Computed properties of Mn3SeO8 (P2)

This crystal was modelled from Mn3TeO8 (P1) by replacing Te by Se.

How was it computed?
VASP relaxed the cell in r2SCAN, with PBE PAW potentials (O, Mn_pv, Se), a 520 eV cutoff, Gaussian smearing of 0.1 eV. A copy was also relaxed with PBEsol (VASP) and the machine-learned potential SevenNet-l3i5.

Computing times, on virtual CPUs of a shared Intel Xeon server
Method | k-points | One run
r2SCAN (VASP) | 8×7×6 | not given
PBEsol (VASP) | 8×7×6 | not given
r2SCAN-L (VASP) | 8×7×6 | not given
HSE06 (VASP) | 4×4×4 | not given
SevenNet-l3i5 | n/a | under 1 s on 1 CPU
PBEsol+DMFT (w2dynamics) | 8×8×6 | 29 min on 8 CPUs
One run is the wall time to compute the 12-atom cell from scratch, at fixed geometry with those k-points, plus any analysis of its bands, orbitals and charges, which differs between methods. DMFT's k-points and times are for primitive cells, which can have fewer atoms, and one run covers its bands and all the iterations of its loop.

r2SCAN often misses the gap of magnetic compounds like this one. The formation energy's elemental references include antiferromagnetic fcc Mn. The density of states is a broadened average over interpolated bands, and can be 20% or more from the value at the Fermi level itself. Bulk Mn3SeO8 was computed with parallel spins. At its relaxed geometry under PBEsol, one antiparallel start ends about 40 meV per magnetic atom lower, so the moment, gap and stability given are not the ground state's. A review of the runs doubts the density of states from PBEsol (VASP), as the average over energy may be far from the value at the Fermi level itself, and can even change the other way.

Where are the atoms?
The crystal is monoclinic (P2). Its primitive cell in POSCAR format:
Mn3SeO8
1.0
4.4308 -0.1947 -0.0625
0.0986 4.9097 -0.0579
0.0783 0.0615 5.3549
O Mn Se
8 3 1
Direct
0.2373 0.1726 0.2616
0.2169 0.6792 0.0438
0.2666 0.1563 0.7523
0.2763 0.6658 0.5349
0.7289 0.3292 0.5349
0.7386 0.8386 0.7523
0.7883 0.3157 0.0438
0.7679 0.8224 0.2616
0.0026 0.9975 0.0106
0.0026 0.4975 0.2896
0.5026 0.9975 0.497
0.5026 0.4975 0.7838

What is known of its stability?
At 0 K, SevenNet-l3i5 finds it unstable against strain.

What does the calculation predict?
Property | r2SCAN | PBEsol | SevenNet-l3i5
Formation energy (eV/atom) | −1.588 | −1.436 | n/a
Spin moment per atom (μB) | 0.75 | 0.75 | n/a
Volume per atom (Å³) | 9.72 | 9.57 | 10.46
Density of states within 0.4 eV of E_F (states/eV per atom) | 0.11 | 0.34 | n/a

It has no band gap in r2SCAN, and the states at the Fermi level are mainly Mn d and O p. Dynamical mean-field theory (PBEsol+DMFT in w2dynamics; U = 6.8 eV and J = 0.76 eV on Mn d; a static U of 8 eV on O p and 3 eV on Se p) describes the paramagnet at 600 K. Such results depend on U and J, and a gap is typically 0.6 eV off. The paramagnet is an insulator, whose states are 28% Mn d just below the gap and 81% just above. It has a gap of about 0.9 eV and unscreened d moments of up to 3.0 μB.